Crystal record: MgCd2Zn2O5 (C2221)

This crystal was built from MgCd2Zn2O5 (I-4m2; itself made from ZnO by substitution) by rearranging the Mg and Cd atoms into a pattern of space group C2221.

r2SCAN: meta-GGA DFT (VASP), gave the structure
HSE06: hybrid DFT (VASP), at the r2SCAN geometry
PBEsol: plane-wave DFT (VASP), relaxed for itself

Computing times, on virtual CPUs of a shared AMD EPYC server
Method | k-points | One run
r2SCAN (VASP) | 5×5×5 | 3.7 min on 12 CPUs
PBEsol (VASP) | 5×5×5 | 4.9 min on 2 CPUs
TPSS (VASP) | 5×5×5 | 8.8 min on 8 CPUs
HSE06 (VASP) | 3×3×3 | 14 min on 16 CPUs
One run is the wall time to compute the 20-atom cell from scratch, at fixed geometry with those k-points, plus any analysis of its bands, orbitals and charges, which differs between methods.

Optical values are for the mean permittivity over polarisations, from direct transitions, broadened by 0.1 eV or more, and lack excitons, local fields and phonons. They have a k-mesh of their own (8×8×8), which can leave them a few per cent off. For HSE06 they come from the transitions of r2SCAN, all moved by the difference between the direct gaps, which can jump by a few tenths of an eV where that gap changes its k-point or its bands. In tests on transparent crystals, the index at 589 nm was typically 11% too high in PBEsol and 6% too high in r2SCAN, and 3 or 4% off with the hybrid HSE06. In tests on known crystals, the index and extinction at 193 nm were typically 0.1 off, and at times 0.6. A method whose gap is too narrow can find absorption in a crystal that is really transparent at that wavelength.

data_MgCd2Zn2O5
_symmetry_space_group_name_H-M 'C2221'
_symmetry_Int_Tables_number 20
_cell_length_a 4.781
_cell_length_b 23.619
_cell_length_c 4.786
_cell_angle_alpha 90
_cell_angle_beta 90
_cell_angle_gamma 90
loop_
_atom_site_label
_atom_site_fract_x
_atom_site_fract_y
_atom_site_fract_z
O1 0.2276 0.1909 0.4767
O2 0.2296 0.0887 0.0177
O3 0.7447 0 0
Cd1 0 0.2498 0.75
Zn1 0 0.0434 0.75
Zn2 0 0.5451 0.25
Mg1 0 0.1394 0.25
Cd2 0 0.3595 0.25

Mg has 4 O at 1.96 to 1.97 Å; Zn has 4 O at 1.98 to 2.00 Å; Cd has 4 O at 2.19 to 2.20 Å.

Band gap (eV): r2SCAN gives 0.92, HSE06 gives 2.03, PBEsol gives 0.47
Formation energy (eV/atom): r2SCAN gives −1.697, PBEsol gives −1.525
Volume per atom (Å³): r2SCAN gives 13.51, PBEsol gives 13.46
Reflectance at 589 nm (%): r2SCAN gives 12.8, HSE06 gives 15.5, PBEsol gives 13.8
Refractive index at 589 nm: r2SCAN gives 2.03, HSE06 gives 2.30, PBEsol gives 2.06
Extinction coefficient at 193 nm: r2SCAN gives 0.49, HSE06 gives 0.44, PBEsol gives 0.62

In r2SCAN the gap is nearly direct in this ordered cell; the valence edge is mainly O p.

At 0 K, the machine-learned potential MACE-MPA-0 finds no imaginary vibration in a supercell of 80 atoms.